Relaxed structures: WMoS2Se2

Biaxial strain was applied to WMoS2Se2 in the (0001) plane. Positive strain is tensile. The atoms and the rest of the lattice relaxed, so that the only stress is the imposed one.

WMoS2Se2 (P3m1), -0.75% biaxial strain in the (0001) plane, relaxed in PBE+D3(BJ) (GPAW):
{"group": "P3m1", "cell": {"a": 3.188, "c": 12.463}, "sites": [["Mo", "1a", 0, 0, 0.2598], ["S", "1a", 0, 0, 0.6157], ["S", "1b", "1/3", "2/3", 0.3833], ["Se", "1a", 0, 0, 0.879], ["Se", "1b", "1/3", "2/3", 0.122], ["W", "1b", "1/3", "2/3", 0.7402]]}

WMoS2Se2 (P3m1), +0.75% biaxial strain in the (0001) plane, relaxed in PBE+D3(BJ) (GPAW):
{"group": "P3m1", "cell": {"a": 3.236, "c": 12.395}, "sites": [["Mo", "1a", 0, 0, 0.2597], ["S", "1a", 0, 0, 0.6165], ["S", "1b", "1/3", "2/3", 0.3826], ["Se", "1a", 0, 0, 0.8783], ["Se", "1b", "1/3", "2/3", 0.1226], ["W", "1b", "1/3", "2/3", 0.7403]]}

WMoS2Se2 (P3m1), +1.5% biaxial strain in the (0001) plane, relaxed in PBE+D3(BJ) (GPAW):
{"group": "P3m1", "cell": {"a": 3.261, "c": 12.362}, "sites": [["Mo", "1a", 0, 0, 0.2596], ["S", "1a", 0, 0, 0.6169], ["S", "1b", "1/3", "2/3", 0.3823], ["Se", "1a", 0, 0, 0.878], ["Se", "1b", "1/3", "2/3", 0.1229], ["W", "1b", "1/3", "2/3", 0.7403]]}

WMoS2Se2 (P3m1), +1.5% biaxial strain in the (0001) plane, other dimensions held, relaxed in PBE+D3(BJ) (GPAW):
{"group": "P3m1", "cell": {"a": 3.261, "c": 12.428}, "sites": [["Mo", "1a", 0, 0, 0.2596], ["S", "1a", 0, 0, 0.6176], ["S", "1b", "1/3", "2/3", 0.3816], ["Se", "1a", 0, 0, 0.8774], ["Se", "1b", "1/3", "2/3", 0.1235], ["W", "1b", "1/3", "2/3", 0.7404]]}
